Relaxed structures: TiRuO3

Biaxial strain was applied to TiRuO3 in the (0001) plane. Positive strain is tensile. The atoms and the rest of the lattice relaxed, so that the only stress is the imposed one.

TiRuO3 (R3c), -1% biaxial strain in the (0001) plane, relaxed in r2SCAN (VASP):
{"group": "R3c", "cell": {"a": 4.831, "c": 15.135}, "sites": [["O", "18b", 0.0014, 0.3475, 0.7174], ["Ru", "6a", 0, 0, 0.295], ["Ti", "6a", 0, 0, 0.4758]]}

TiRuO3 (R3c), -1% biaxial strain in the (0001) plane, relaxed in PBEsol (Quantum ESPRESSO):
{"group": "R3c", "cell": {"a": 4.734, "c": 15.321}, "sites": [["O", "18b", 0.001, 0.3431, 0.7177], ["Ru", "6a", 0, 0, 0.2962], ["Ti", "6a", 0, 0, 0.4739]]}

TiRuO3 (R3c), -2% biaxial strain in the (0001) plane, relaxed in r2SCAN (VASP):
{"group": "R3c", "cell": {"a": 4.782, "c": 15.318}, "sites": [["O", "18b", 0.0008, 0.3464, 0.7174], ["Ru", "6a", 0, 0, 0.2953], ["Ti", "6a", 0, 0, 0.4755]]}

TiRuO3 (R3c), -2% biaxial strain in the (0001) plane, relaxed in PBEsol (Quantum ESPRESSO):
{"group": "R3c", "cell": {"a": 4.687, "c": 15.485}, "sites": [["O", "18b", 0.0006, 0.3423, 0.7177], ["Ru", "6a", 0, 0, 0.2964], ["Ti", "6a", 0, 0, 0.4737]]}

TiRuO3 (R3c), -3% biaxial strain in the (0001) plane, relaxed in r2SCAN (VASP):
{"group": "R3c", "cell": {"a": 4.734, "c": 15.488}, "sites": [["O", "18b", 0.0003, 0.3452, 0.7174], ["Ru", "6a", 0, 0, 0.2956], ["Ti", "6a", 0, 0, 0.4752]]}

TiRuO3 (R3c), -3% biaxial strain in the (0001) plane, relaxed in PBEsol (Quantum ESPRESSO):
{"group": "R3c", "cell": {"a": 4.639, "c": 15.641}, "sites": [["O", "18b", 0.0002, 0.3415, 0.7177], ["Ru", "6a", 0, 0, 0.2966], ["Ti", "6a", 0, 0, 0.4734]]}

TiRuO3 (R3c), -3% biaxial strain in the (0001) plane, other dimensions held, relaxed in r2SCAN (VASP):
{"group": "R3c", "cell": {"a": 4.734, "c": 14.942}, "sites": [["O", "18b", 0.0047, 0.3464, 0.7177], ["Ru", "6a", 0, 0, 0.2958], ["Ti", "6a", 0, 0, 0.4741]]}

TiRuO3 (R3c), -3% biaxial strain in the (0001) plane, other dimensions held, relaxed in PBEsol (Quantum ESPRESSO):
{"group": "R3c", "cell": {"a": 4.639, "c": 15.149}, "sites": [["O", "18b", 0.0045, 0.3426, 0.7178], ["Ru", "6a", 0, 0, 0.2969], ["Ti", "6a", 0, 0, 0.4728]]}
